Tetragonal DyCo5Ni4Ge4 from first principles

The starting structure is that of CeCo9Si4 (I4/mcm), with Ce replaced by Dy, the Co on one of its sites replaced by Ni, and Si replaced by Ge.

Method
VASP relaxed the atoms and the lattice in PBE, with PBE PAW potentials (Co, Ni_pv, Ge_d, Dy_3), a 520 eV cutoff, Gaussian smearing of 0.1 eV and 5×5×5 k-points along the computed cell's own vectors. The spins are collinear and spin–orbit coupling is left out, so no moment has an orbital part. An atom's moment is the part within a sphere round it, so the atoms' moments needn't add up to the cell's. In a test, such moments on V to Ni lay typically 0.2 to 0.4 μB from measured ordered moments. In a test, a search of spin orders like the one below ended with antiparallel spins for three in four known antiferromagnets, and with parallel ones for seven in eight ferromagnets.

Computing times, on virtual CPUs of a shared server
Method | k-points | Work | Runs | Total CPU time
PBE (VASP) | 5×5×5 | 1 cell of 28 atoms, relaxed | 4 | 15 h
A total includes any relaxation, mostly from another method's geometry, and further runs for band edges, spin states, other properties or references, whose cells and meshes can differ.

The 4f electrons of Dy are frozen in the core, as in Dy³⁺, so no computed moment includes theirs. By Hund's rules the free ion has 10 μB, from spin and orbit together, and a crystal's field can lower that. The PBE formation energy is against the pure elements, each relaxed by the same method, and has no fitted corrections. In a test on known compounds, such values lay typically 0.05 eV per atom from measured enthalpies, and over 0.18 in one case of ten. It doesn't show whether the crystal is stable against other compounds.

Structure
The crystal is tetragonal, I4/mcm (No. 140), with a = 7.857 Å, c = 11.786 Å. These and the sites are of the conventional cell, and the computed one has 28 atoms.

Element | Site | Position | Spin moment in PBE, without the 4f electrons of Dy (μB)
Co | 16l | 0.3740, 0.1260, 0.1797 | 0.52
Co | 4d | 0, 1/2, 0 | 0.65
Ni | 16k | 0.2026, 0.0711, 0 | 0.08
Ge | 16l | 0.1714, 0.3286, 0.1248 | −0.02
Dy | 4a | 0, 0, 1/4 | −0.06

Results
Net spin moment of the 28-atom cell, without the 4f electrons of Dy: PBE gives 5.61 μB
Formation energy: PBE gives −0.315 eV/atom
Volume: PBE gives 12.99 Å³ per atom

In PBE the state given has parallel spins, and no gap or one of under 0.1 eV. Its spins started with sizes of 2.5 μB on Co and 1.5 μB on Ni. The crystal was first relaxed from a start with parallel spins, and two other patterns of signs were then tried at that geometry. The first state is the one given. The nearest other had antiparallel spins that cancel, and lay 2 meV per atom of Co above it. So small a difference leaves the true order open. The relaxation kept the symmetry of the atoms and their starting spins. Any distortions of under 0.02 Å were then averaged out.